Relaxed structures: KHBrI

One point defect at a time was put into KHBrI: I vacancy; K interstitial. The perfect cell has 48 atoms. Its lattice was held, and the atoms relaxed.

KHBrI (Pm), relaxed in PBEsol:
{"group": "Pm", "cell": {"a": 4.831, "b": 4.65, "c": 6.789, "beta": 102.58}, "sites": [["Br", "1b", 0.0517, 0.5, 0.6459], ["H", "1b", 0.8228, 0.5, 0.4467], ["I", "1b", 0.5472, 0.5, 0.1511], ["K", "1a", 0.9927, 0, 0.9909]]}

A neutral K interstitial in KHBrI (Pm), 48-atom cell, spin-polarized, relaxed in PBEsol:
49
Lattice="6.2824 9.3004 -6.6522 6.2824 -9.3004 -6.6522 -1.9278 0 -13.2452" pbc="T T T"
K 10.801 0 -24.649
H 9.069 -2.379 -23.794
H 9.069 2.379 -23.794
K 9.066 0 -20.186
I 6.734 -2.298 -19.002
I 6.734 2.298 -19.002
H 7.574 -2.219 -17.085
H 7.574 2.219 -17.085
H 2.855 -2.373 -16.982
H 2.855 2.373 -16.982
K 10.941 0 -15.893
Br 3.662 -7.032 -15.734
Br 3.681 -2.368 -15.666
Br 8.372 -2.151 -15.684
Br 8.372 2.151 -15.684
Br 3.681 2.368 -15.666
Br 3.662 7.032 -15.734
K 2.795 0 -13.486
K 2.875 -4.731 -13.441
K 7.676 -4.603 -13.412
K 7.676 4.603 -13.412
K 2.875 4.731 -13.441
K 7.524 0 -13.218
I 10.185 -2.22 -12.468
I 10.185 2.22 -12.468
I 0.551 -2.388 -12.251
I 5.209 -2.381 -12.297
I 0.551 2.388 -12.251
I 5.209 2.381 -12.297
I 5.31 -7.055 -12.241
I 5.31 7.055 -12.241
H 6.164 -2.358 -10.365
H 6.164 2.358 -10.365
H 6.366 -6.931 -10.349
H 1.483 -2.412 -10.326
H 1.483 2.412 -10.326
H 6.366 6.931 -10.349
Br 7.02 -2.325 -9.065
Br 7.02 2.325 -9.065
Br 7.114 -7.062 -8.981
Br 2.273 -2.385 -8.982
Br 2.273 2.385 -8.982
Br 7.114 7.062 -8.981
K 6.253 -4.673 -6.8
K 1.459 0 -6.768
K 6.176 0 -6.793
K 6.253 4.673 -6.8
I 3.846 -2.377 -5.668
I 3.846 2.377 -5.668
